Crystal record: GaAlSbBi (Pmm2)

GaAlSbBi was derived from GaAlAsBi (Pmm2; itself made from GaAs by substitution) by replacing As by Sb.

How was it computed?
The geometry is from PBE (VASP, 520 eV cutoff) under symmetry constraints. Values from the machine-learned potential PET-MAD-S 1.6 and rSCAN (VASP) follow a separate relaxation.

Computing times, on virtual CPUs of a shared server
Method | k-points | One run
PBE (VASP) | 7×7×5 | 90 s on 1 CPU
rSCAN (VASP) | 7×7×5 | 4.4 min on 1 CPU
PET-MAD-S 1.6 | n/a | 1.6 s on 1 CPU
One run is the wall time to compute the 4-atom cell from scratch, at fixed geometry with those k-points, plus any analysis of its bands, orbitals and charges, which differs between methods.

Where are the atoms?
The crystal is orthorhombic (Pmm2). Its primitive cell in fractional coordinates:
a, b, c = 4.482, 4.478, 6.327 Å; α, β, γ = 90°, 90°, 90°
Al 0 0 0.9928
Ga 0.5 0.5 0.5071
Sb 0.5 0 0.7504
Bi 0 0.5 0.2497

What is known of its stability?
At 0 K, PBE finds no imaginary vibration at the zone centre.

What does the calculation predict?
Property | PBE | PET-MAD-S 1.6 | rSCAN
Formation energy (eV/atom) | −0.054 | −0.122 | −0.117
Volume per atom (Å³) | 31.75 | 30.68 | 30.85
Bulk modulus (GPa) | 42 | 47 | n/a
Shear modulus (GPa) | 24 | 26 | n/a
Debye temperature from elasticity (K) | 216 | 223 | n/a
Highest TO phonon at Γ (cm⁻¹) | 295 | 312 | n/a

It has no band gap in PBE.